Relaxed structures: Sc2Co2Si

Films of Sc2Co2Si with (100) faces were cut to different thicknesses. Each has the bulk's composition, and bare surfaces. Indices refer to the conventional cell of the ordered crystal (Immm). The in-plane lattice was held at the bulk's, and all atoms relaxed.

Sc2Co2Si (Immm), relaxed in PBEsol:
{"group": "Immm", "cell": {"a": 3.751, "b": 5.06, "c": 7.743}, "sites": [["Co", "4g", 0, 0.2659, 0], ["Sc", "4i", 0, 0, 0.2981], ["Si", "2b", 0, 0.5, 0.5]]}

The (100) surface of Sc2Co2Si (Immm), 3.8 Å film, relaxed in r2SCAN:
10
Lattice="7.8267 0 0 0 5.0995 0 0 0 14.8758" pbc="T T F"
Si 0 0 6.287
Sc 1.816 2.55 6.476
Sc 6.011 2.55 6.476
Co 3.913 1.12 6.977
Co 3.913 3.98 6.977
Co 0 1.43 7.899
Co 0 3.67 7.899
Sc 2.097 0 8.4
Sc 5.729 0 8.4
Si 3.913 2.55 8.589

The (100) surface of Sc2Co2Si (Immm), 3.8 Å film, relaxed in PBEsol:
10
Lattice="7.7431 0 0 0 5.0597 0 0 0 14.8758" pbc="T T F"
Si 0 0 6.275
Sc 1.778 2.53 6.48
Sc 5.965 2.53 6.48
Co 3.872 1.123 6.954
Co 3.872 3.937 6.954
Co 0 1.407 7.922
Co 0 3.652 7.922
Sc 2.093 0 8.396
Sc 5.65 0 8.396
Si 3.872 2.53 8.601

The (100) surface of Sc2Co2Si (Immm), 5.6 Å film, relaxed in r2SCAN:
15
Lattice="7.8267 0 0 0 5.0995 0 0 0 16.7517" pbc="T T F"
Sc 1.761 2.55 6.492
Sc 6.066 2.55 6.492
Si 0 0 6.602
Co 3.913 1.163 6.619
Co 3.913 3.937 6.619
Sc 2.36 0 8.376
Sc 5.467 0 8.376
Co 0 1.412 8.376
Si 3.913 2.55 8.376
Co 0 3.687 8.376
Si 0 0 10.15
Co 3.913 1.163 10.132
Co 3.913 3.937 10.132
Sc 1.761 2.55 10.259
Sc 6.066 2.55 10.259

The (100) surface of Sc2Co2Si (Immm), 5.6 Å film, relaxed in PBEsol:
15
Lattice="7.7431 0 0 0 5.0597 0 0 0 16.7517" pbc="T T F"
Sc 1.731 2.53 6.502
Sc 6.012 2.53 6.502
Si 0 0 6.591
Co 3.872 1.155 6.614
Co 3.872 3.904 6.614
Sc 2.335 0 8.376
Sc 5.408 0 8.376
Co 0 1.398 8.376
Si 3.872 2.53 8.376
Co 0 3.662 8.376
Co 3.872 1.155 10.138
Co 3.872 3.904 10.138
Si 0 0 10.16
Sc 1.731 2.53 10.25
Sc 6.012 2.53 10.25

The (100) surface of Sc2Co2Si (Immm), 7.5 Å film, relaxed in r2SCAN:
20
Lattice="7.8267 0 0 0 5.0995 0 0 0 18.6275" pbc="T T F"
Si 0 0 6.494
Sc 1.75 2.55 6.475
Sc 6.077 2.55 6.475
Co 3.913 1.165 6.711
Co 3.913 3.934 6.711
Sc 2.322 0 8.346
Sc 5.505 0 8.346
Co 0 1.415 8.282
Co 0 3.685 8.282
Si 3.913 2.55 8.485
Si 0 0 10.142
Co 3.913 1.135 10.345
Sc 1.592 2.55 10.281
Sc 6.235 2.55 10.281
Co 3.913 3.964 10.345
Co 0 1.384 11.917
Co 0 3.715 11.917
Si 3.913 2.55 12.134
Sc 2.164 0 12.153
Sc 5.663 0 12.153

The (100) surface of Sc2Co2Si (Immm), 7.5 Å film, relaxed in PBEsol:
20
Lattice="7.7431 0 0 0 5.0597 0 0 0 18.6275" pbc="T T F"
Si 0 0 6.481
Sc 1.713 2.53 6.484
Sc 6.03 2.53 6.484
Co 3.872 1.162 6.7
Co 3.872 3.897 6.7
Sc 2.3 0 8.347
Sc 5.443 0 8.347
Co 0 1.396 8.282
Co 0 3.664 8.282
Si 3.872 2.53 8.486
Si 0 0 10.141
Co 3.872 1.134 10.346
Sc 1.572 2.53 10.281
Sc 6.171 2.53 10.281
Co 3.872 3.925 10.346
Co 0 1.368 11.927
Co 0 3.692 11.927
Sc 2.158 0 12.143
Sc 5.585 0 12.143
Si 3.872 2.53 12.146
